Crystal record: Mo6ZnSi (Pm-3)

This crystal was derived from Mo6AlSi (Pm-3) by replacing Al by Zn.

We optimised the atoms and lattice with plane-wave r2SCAN in our DFT code, keeping the symmetry. For comparison we relaxed it with the hybrid HSE06 (our DFT code) and PBEsol (our DFT code).

Computing times, on virtual CPUs of a shared AMD EPYC server
Method | k-points | One run
r2SCAN (our DFT code) | 8×8×8 | 26 s on 1 CPU
PBEsol (our DFT code) | 8×8×8 | 17 s on 1 CPU
TPSS (VASP) | 8×8×8 | not given
HSE03 (our DFT code) | 7×7×7 | 30 s on 6 CPUs
HSE06 (our DFT code) | 7×7×7 | 31 s on 6 CPUs
One run is the wall time to compute the 8-atom cell from scratch, at fixed geometry with those k-points, plus any analysis of its bands, orbitals and charges, which differs between methods.

The resistivity is only the part that phonons cause in a perfect, ordered crystal, by the Boltzmann equation with harmonic phonons and no thermal expansion. In tests, half of 74 compounds measured 1.1 to 2 times r2SCAN's value, or 1.2 to 2.1 times PBEsol's, in part from their defects. A quarter measured more, carbides often several times as much, and a few about a third less than was computed. HSE06 tends to make a metal's bands too wide and its moments too large, so a GGA is often nearer to measurement.

The crystal is cubic (Pm-3). Its primitive cell in JSON:
{"lattice_angstrom": [[4.9041, 0.0, 0.0], [0.0, 4.9041, 0.0], [0.0, 0.0, 4.9041]], "species": ["Zn", "Si", "Mo", "Mo", "Mo", "Mo", "Mo", "Mo"], "fractional": [[0.0, 0.0, 0.0], [0.5, 0.5, 0.5], [0.2514, 0.0, 0.5], [0.7486, 0.0, 0.5], [0.5, 0.2514, 0.0], [0.5, 0.7486, 0.0], [0.0, 0.5, 0.2514], [0.0, 0.5, 0.7486]]}

Method | Formation energy (eV/atom) | Volume per atom (Å³) | Resistivity from phonons at 300 K (mean over directions), in μΩ cm | Bulk modulus (GPa)
r2SCAN | −0.174 | 14.74 | 22.4 | n/a
HSE06 | −0.156 | 14.54 | n/a | n/a
PBEsol | −0.197 | 14.51 | 21.8 | 256

It has no band gap in r2SCAN, and the states at the Fermi level are mainly Mo d. It has none in HSE03 or HSE06 either.

At 0 K, r2SCAN finds no imaginary vibration in a supercell of 216 atoms.